Relaxed structures: Sr4RhAg

The outermost plane of Sr on both faces of a (010) film of Sr4RhAg was replaced by Ca, Ba or La. The film has 24 atoms in its cell. They relaxed, at the in-plane lattice that an earlier step gave it.

A (010) film of Sr4RhAg, about 14 Å thick (on the ordered crystal's own axes), relaxed in PBEsol:
24
Lattice="8.3829 0.0007 0 -1.2671 6.6965 0 0 0 25.103" pbc="T T F"
Sr 5.254 0.229 6.536
Sr 2.495 3.12 6.536
Ag -0.317 1.674 7.327
Sr 5.882 3.83 8.04
Sr 0.601 6.216 8.04
Rh 3.241 5.023 8.849
Rh 3.875 1.674 8.865
Sr 6.518 0.467 9.888
Sr 1.231 2.882 9.888
Ag -0.95 5.022 10.938
Sr 4.52 3.543 11.388
Sr 1.962 6.502 11.388
Sr 0.328 3.543 13.716
Sr 6.154 6.502 13.716
Ag 3.241 5.023 14.165
Sr 2.327 0.466 15.215
Sr 5.422 2.883 15.215
Rh -0.317 1.674 16.238
Rh -0.95 5.022 16.254
Sr 1.69 3.829 17.063
Sr 4.792 6.216 17.063
Ag 3.875 1.674 17.776
Sr 1.063 0.228 18.567
Sr 6.687 3.121 18.567

A (010) film of Sr4RhAg, about 14 Å thick (on the ordered crystal's own axes), relaxed in r2SCAN:
24
Lattice="8.3829 0.0007 0 -1.2671 6.6965 0 0 0 25.103" pbc="T T F"
Sr 5.283 0.23 6.366
Sr 2.467 3.119 6.366
Ag -0.317 1.674 7.224
Sr 5.875 3.835 7.933
Sr 0.608 6.21 7.933
Rh 3.241 5.023 8.733
Rh 3.875 1.674 8.758
Sr 6.514 0.459 9.815
Sr 1.236 2.89 9.815
Ag -0.95 5.022 10.925
Sr 4.541 3.528 11.366
Sr 1.941 6.518 11.366
Sr 0.35 3.527 13.737
Sr 6.133 6.518 13.737
Ag 3.241 5.023 14.178
Sr 2.322 0.459 15.288
Sr 5.427 2.89 15.288
Rh -0.317 1.674 16.345
Rh -0.95 5.022 16.37
Sr 1.683 3.835 17.17
Sr 4.799 6.21 17.17
Ag 3.875 1.674 17.879
Sr 1.091 0.229 18.737
Sr 6.658 3.12 18.737

A (010) film of Sr4RhAg, about 14 Å thick (on the ordered crystal's own axes), with Ca for the outermost Sr, relaxed in PBEsol:
24
Lattice="8.3829 0.0007 0 -1.2671 6.6965 0 0 0 25.0308" pbc="T T F"
Ca 5.176 0.229 6.716
Ca 2.573 3.12 6.716
Ag -0.317 1.674 7.253
Sr 5.881 3.838 7.962
Sr 0.601 6.207 7.962
Rh 3.875 1.674 8.827
Rh 3.241 5.023 8.808
Sr 6.537 0.476 9.855
Sr 1.212 2.873 9.855
Ag -0.95 5.022 10.894
Sr 4.529 3.548 11.346
Sr 1.953 6.497 11.346
Sr 0.338 3.548 13.685
Sr 6.145 6.497 13.685
Ag 3.241 5.023 14.137
Sr 2.346 0.476 15.176
Sr 5.404 2.873 15.176
Rh -0.317 1.674 16.204
Rh -0.95 5.022 16.223
Sr 1.689 3.838 17.068
Sr 4.793 6.208 17.068
Ag 3.875 1.674 17.778
Ca 0.985 0.229 18.315
Ca 6.764 3.12 18.315

A (010) film of Sr4RhAg, about 14 Å thick (on the ordered crystal's own axes), with Ca for the outermost Sr, relaxed in r2SCAN:
24
Lattice="8.3829 0.0007 0 -1.2671 6.6965 0 0 0 25.0308" pbc="T T F"
Ca 5.187 0.223 6.572
Ca 2.563 3.126 6.572
Ag -0.317 1.674 7.132
Sr 5.882 3.843 7.853
Sr 0.6 6.203 7.853
Rh 3.875 1.674 8.717
Rh 3.241 5.023 8.693
Sr 6.535 0.469 9.781
Sr 1.215 2.88 9.781
Ag -0.95 5.022 10.878
Sr 4.55 3.532 11.325
Sr 1.933 6.513 11.325
Sr 0.358 3.532 13.706
Sr 6.124 6.514 13.706
Ag 3.241 5.023 14.153
Sr 2.343 0.469 15.25
Sr 5.406 2.88 15.25
Rh -0.317 1.674 16.314
Rh -0.95 5.022 16.337
Sr 1.69 3.842 17.177
Sr 4.792 6.203 17.177
Ag 3.875 1.674 17.899
Ca 0.995 0.223 18.459
Ca 6.754 3.126 18.459

A (010) film of Sr4RhAg, about 14 Å thick (on the ordered crystal's own axes), with Ba for the outermost Sr, relaxed in PBEsol:
24
Lattice="8.3829 0.0007 0 -1.2671 6.6965 0 0 0 25.0308" pbc="T T F"
Ba 5.276 0.229 6.397
Ba 2.473 3.119 6.397
Ag -0.317 1.674 7.334
Sr 5.906 3.839 8.032
Sr 0.576 6.206 8.032
Rh 3.875 1.674 8.779
Rh 3.241 5.023 8.775
Sr 6.511 0.464 9.861
Sr 1.239 2.885 9.861
Ag -0.95 5.022 10.908
Sr 4.521 3.542 11.361
Sr 1.961 6.504 11.361
Sr 0.33 3.541 13.67
Sr 6.152 6.504 13.67
Ag 3.241 5.023 14.123
Sr 2.319 0.464 15.17
Sr 5.43 2.885 15.17
Rh -0.317 1.674 16.252
Rh -0.95 5.022 16.256
Sr 1.715 3.839 16.999
Sr 4.767 6.206 16.999
Ag 3.875 1.674 17.697
Ba 1.085 0.229 18.634
Ba 6.665 3.12 18.634

A (010) film of Sr4RhAg, about 14 Å thick (on the ordered crystal's own axes), with Ba for the outermost Sr, relaxed in r2SCAN:
24
Lattice="8.3829 0.0007 0 -1.2671 6.6965 0 0 0 25.0308" pbc="T T F"
Ba 5.32 0.237 6.199
Ba 2.429 3.112 6.199
Ag -0.317 1.674 7.238
Sr 5.892 3.849 7.931
Sr 0.59 6.197 7.931
Rh 3.875 1.674 8.672
Rh 3.241 5.023 8.657
Sr 6.5 0.459 9.786
Sr 1.249 2.89 9.786
Ag -0.95 5.022 10.888
Sr 4.543 3.526 11.348
Sr 1.939 6.52 11.348
Sr 0.352 3.525 13.682
Sr 6.13 6.52 13.682
Ag 3.241 5.023 14.142
Sr 2.308 0.458 15.245
Sr 5.441 2.891 15.245
Rh -0.317 1.674 16.359
Rh -0.95 5.022 16.374
Sr 1.7 3.848 17.1
Sr 4.782 6.197 17.1
Ag 3.875 1.674 17.793
Ba 1.129 0.237 18.832
Ba 6.62 3.112 18.832

A (010) film of Sr4RhAg, about 14 Å thick (on the ordered crystal's own axes), with La for the outermost Sr, relaxed in PBEsol:
24
Lattice="8.3829 0.0007 0 -1.2671 6.6965 0 0 0 25.0308" pbc="T T F"
La 5.111 0.214 6.693
La 2.638 3.135 6.693
Ag -0.317 1.674 7.285
Sr 5.998 3.853 7.923
Sr 0.485 6.193 7.923
Rh 3.241 5.023 8.517
Rh 3.875 1.674 8.559
Sr 6.596 0.463 9.902
Sr 1.154 2.886 9.902
Ag -0.95 5.022 10.929
Sr 4.562 3.548 11.328
Sr 1.92 6.498 11.328
Sr 0.37 3.547 13.703
Sr 6.112 6.498 13.703
Ag 3.241 5.023 14.102
Sr 2.404 0.463 15.129
Sr 5.345 2.886 15.129
Rh -0.317 1.674 16.472
Rh -0.95 5.022 16.514
Sr 1.806 3.852 17.108
Sr 4.676 6.193 17.108
Ag 3.875 1.674 17.746
La 0.92 0.213 18.338
La 6.829 3.136 18.338

A (010) film of Sr4RhAg, about 14 Å thick (on the ordered crystal's own axes), with La for the outermost Sr, relaxed in r2SCAN:
24
Lattice="8.3829 0.0007 0 -1.2671 6.6965 0 0 0 25.0308" pbc="T T F"
La 5.137 0.218 6.492
La 2.612 3.131 6.492
Ag -0.317 1.674 7.159
Sr 5.999 3.864 7.795
Sr 0.483 6.181 7.795
Rh 3.241 5.023 8.322
Rh 3.875 1.674 8.372
Sr 6.57 0.452 9.802
Sr 1.18 2.897 9.802
Ag -0.95 5.022 10.891
Sr 4.599 3.525 11.339
Sr 1.883 6.521 11.339
Sr 0.408 3.525 13.692
Sr 6.074 6.521 13.692
Ag 3.241 5.023 14.14
Sr 2.378 0.452 15.229
Sr 5.371 2.897 15.229
Rh -0.317 1.674 16.659
Rh -0.95 5.022 16.709
Sr 1.808 3.864 17.236
Sr 4.675 6.182 17.236
Ag 3.875 1.674 17.872
La 0.946 0.217 18.539
La 6.804 3.132 18.539
